LaTlInBiSe4 (P2/m)

LaTlInBiSe4 was built from LaIn2BiSe4 (P2/m) by replacing 50% of the In by Tl in an ordered pattern.

Method
r2SCAN: meta-GGA DFT (VASP), gave the structure
G0W0@r2SCAN: many-body GW (VASP), at the r2SCAN geometry
PBEsol: plane-wave DFT (VASP), relaxed for itself

Computing times, on virtual CPUs of a shared Intel Xeon server
Method | k-points | One run
r2SCAN (VASP) | 4×6×3 | 5.7 min on 1 CPU
PBEsol (VASP) | 4×6×3 | 4.1 min on 1 CPU
rSCAN (VASP) | 4×6×3 | 8.3 min on 1 CPU
PBEsol0 (VASP) | 2×3×2 | 2.7 min on 4 CPUs
HSE06 (VASP) | 2×4×2 | 2.7 min on 16 CPUs
G0W0@r2SCAN (VASP) | 3×4×2 | 54 min on 16 CPUs
evGW0@r2SCAN (VASP) | 2×3×2 | 18 min on 16 CPUs
One run is the wall time to compute the 8-atom cell from scratch, at fixed geometry with those k-points, plus any analysis of its bands, orbitals and charges, which differs between methods. Semilocal runs correct the energies, forces and stresses of HSE06 (VASP) for a coarse k-mesh, and a single run's time leaves them out.

The G0W0@r2SCAN gap is rough, as its basis and k-mesh aren't fully converged. Spin-orbit coupling is left out of the properties listed below, though the crystal holds Bi and Tl.

Properties
Band gap (eV): r2SCAN gives 0.42, G0W0@r2SCAN gives 0.70, PBEsol gives 0.00
Formation energy (eV/atom): r2SCAN gives −1.026, PBEsol gives −0.853
Volume per atom (Å³): r2SCAN gives 31.08, PBEsol gives 29.63
Bulk modulus (GPa): r2SCAN gives 38, PBEsol gives 40
Harmonic-mean electron mass (m_e): r2SCAN gives 0.208

In r2SCAN the valence edge is mainly Se p and In s. The self-consistent evGW0@r2SCAN in the program VASP gives a band gap of 0.66 eV. The hybrid PBEsol0 in the program VASP disagrees on the band gap, giving 1.13 eV.

Stability
At 0 K, PBEsol finds no imaginary vibration at the zone centre. Its r2SCAN energy of mixing from LaIn2BiSe4 and LaTl2BiSe4 in the P2/m structure is +5 meV/atom.

Structure
The crystal is monoclinic (P2/m). Its primitive cell in extended XYZ format, in Å:
8
Lattice="-2.3864 7.1243 0 0 0 4.3316 8.0387 0.0535 0" pbc="T T T"
Se 5.674 1.936 0
Se -0.021 5.242 0
Se 1.158 1.743 2.166
Se 4.495 5.435 2.166
Tl 4.019 0.027 2.166
In 2.826 3.589 0
La 0 0 0
Bi -1.193 3.562 2.166